Relaxed structures: TiTa2Nb2Ru5

Biaxial strain was applied to TiTa2Nb2Ru5 in the (001) plane. Positive strain is tensile. Indices refer to the conventional cell of the ordered crystal (P4/mmm). The atoms and the rest of the lattice relaxed, so that the only stress is the imposed one.

TiTa2Nb2Ru5 (P4/mmm), unstable to distortion according to a learned potential, relaxed in PBE (VASP):
{"group": "P4/mmm", "cell": {"a": 3.072, "c": 16.675}, "sites": [["Nb", "2h", 0.5, 0.5, 0.1027], ["Ru", "1a", 0, 0, 0], ["Ru", "2g", 0, 0, 0.2123], ["Ru", "2g", 0, 0, 0.4073], ["Ta", "2h", 0.5, 0.5, 0.3069], ["Ti", "1d", 0.5, 0.5, 0.5]]}

TiTa2Nb2Ru5 (P4/mmm), -1.5% biaxial strain in the (001) plane, relaxed in r2SCAN (VASP):
{"group": "P4/mmm", "cell": {"a": 3.017, "c": 16.826}, "sites": [["Nb", "2h", 0.5, 0.5, 0.103], ["Ru", "1a", 0, 0, 0], ["Ru", "2g", 0, 0, 0.213], ["Ru", "2g", 0, 0, 0.4077], ["Ta", "2h", 0.5, 0.5, 0.3073], ["Ti", "1d", 0.5, 0.5, 0.5]]}

TiTa2Nb2Ru5 (P4/mmm), -1.5% biaxial strain in the (001) plane, relaxed in PBE (VASP):
{"group": "P4/mmm", "cell": {"a": 3.025, "c": 16.933}, "sites": [["Nb", "2h", 0.5, 0.5, 0.1027], ["Ru", "1a", 0, 0, 0], ["Ru", "2g", 0, 0, 0.2117], ["Ru", "2g", 0, 0, 0.408], ["Ta", "2h", 0.5, 0.5, 0.3073], ["Ti", "1d", 0.5, 0.5, 0.5]]}

TiTa2Nb2Ru5 (P4/mmm), +1.5% biaxial strain in the (001) plane, relaxed in r2SCAN (VASP):
{"group": "P4/mmm", "cell": {"a": 3.109, "c": 16.303}, "sites": [["Nb", "2h", 0.5, 0.5, 0.1022], ["Ru", "1a", 0, 0, 0], ["Ru", "2g", 0, 0, 0.2128], ["Ru", "2g", 0, 0, 0.4062], ["Ta", "2h", 0.5, 0.5, 0.3062], ["Ti", "1d", 0.5, 0.5, 0.5]]}

TiTa2Nb2Ru5 (P4/mmm), +1.5% biaxial strain in the (001) plane, relaxed in PBE (VASP):
{"group": "P4/mmm", "cell": {"a": 3.118, "c": 16.372}, "sites": [["Nb", "2h", 0.5, 0.5, 0.1022], ["Ru", "1a", 0, 0, 0], ["Ru", "2g", 0, 0, 0.212], ["Ru", "2g", 0, 0, 0.4064], ["Ta", "2h", 0.5, 0.5, 0.3062], ["Ti", "1d", 0.5, 0.5, 0.5]]}

TiTa2Nb2Ru5 (P4/mmm), +3% biaxial strain in the (001) plane, relaxed in r2SCAN (VASP):
{"group": "P4/mmm", "cell": {"a": 3.155, "c": 15.866}, "sites": [["Nb", "2h", 0.5, 0.5, 0.1011], ["Ru", "1a", 0, 0, 0], ["Ru", "2g", 0, 0, 0.2091], ["Ru", "2g", 0, 0, 0.4046], ["Ta", "2h", 0.5, 0.5, 0.3049], ["Ti", "1d", 0.5, 0.5, 0.5]]}

TiTa2Nb2Ru5 (P4/mmm), +3% biaxial strain in the (001) plane, relaxed in PBE (VASP):
{"group": "P4/mmm", "cell": {"a": 3.164, "c": 15.946}, "sites": [["Nb", "2h", 0.5, 0.5, 0.1011], ["Ru", "1a", 0, 0, 0], ["Ru", "2g", 0, 0, 0.209], ["Ru", "2g", 0, 0, 0.4048], ["Ta", "2h", 0.5, 0.5, 0.305], ["Ti", "1d", 0.5, 0.5, 0.5]]}

TiTa2Nb2Ru5 (P4/mmm), +3% biaxial strain in the (001) plane, other dimensions held, relaxed in r2SCAN (VASP):
{"group": "P4/mmm", "cell": {"a": 3.155, "c": 16.585}, "sites": [["Nb", "2h", 0.5, 0.5, 0.1021], ["Ru", "1a", 0, 0, 0], ["Ru", "2g", 0, 0, 0.2155], ["Ru", "2g", 0, 0, 0.406], ["Ta", "2h", 0.5, 0.5, 0.3067], ["Ti", "1d", 0.5, 0.5, 0.5]]}

TiTa2Nb2Ru5 (P4/mmm), +3% biaxial strain in the (001) plane, other dimensions held, relaxed in PBE (VASP):
{"group": "P4/mmm", "cell": {"a": 3.164, "c": 16.675}, "sites": [["Nb", "2h", 0.5, 0.5, 0.1022], ["Ru", "1a", 0, 0, 0], ["Ru", "2g", 0, 0, 0.2147], ["Ru", "2g", 0, 0, 0.406], ["Ta", "2h", 0.5, 0.5, 0.3067], ["Ti", "1d", 0.5, 0.5, 0.5]]}
